Relaxed structures: PrPdGa

Films of PrPdGa with (010) faces were cut to different thicknesses. Each has the bulk's composition, and bare surfaces. The in-plane lattice was held at the bulk's, and all atoms relaxed.

PrPdGa (Pnma), spin-polarized, relaxed in PBEsol:
{"group": "Pnma", "cell": {"a": 6.884, "b": 4.472, "c": 7.711}, "sites": [["Ga", "4c", 0.1692, 0.25, 0.4234], ["Pd", "4c", 0.2206, 0.75, 0.5968], ["Pr", "4c", 0.0228, 0.25, 0.8002]]}

The (010) surface of PrPdGa (Pnma), 4.5 Å film, spin-polarized, relaxed in PBEsol:
12
Lattice="7.7114 0 0 0 6.8842 0 0 0 15.2361" pbc="T T F"
Pr 6.522 0.212 6.475
Pr 5.045 3.654 6.475
Ga 3.463 0.895 6.552
Ga 0.392 4.337 6.552
Pd 1.187 1.924 6.683
Pd 2.668 5.366 6.683
Pd 5.043 1.518 8.553
Pd 6.524 4.961 8.553
Ga 7.319 2.547 8.684
Ga 4.248 5.989 8.684
Pr 2.666 3.23 8.761
Pr 1.19 6.672 8.761
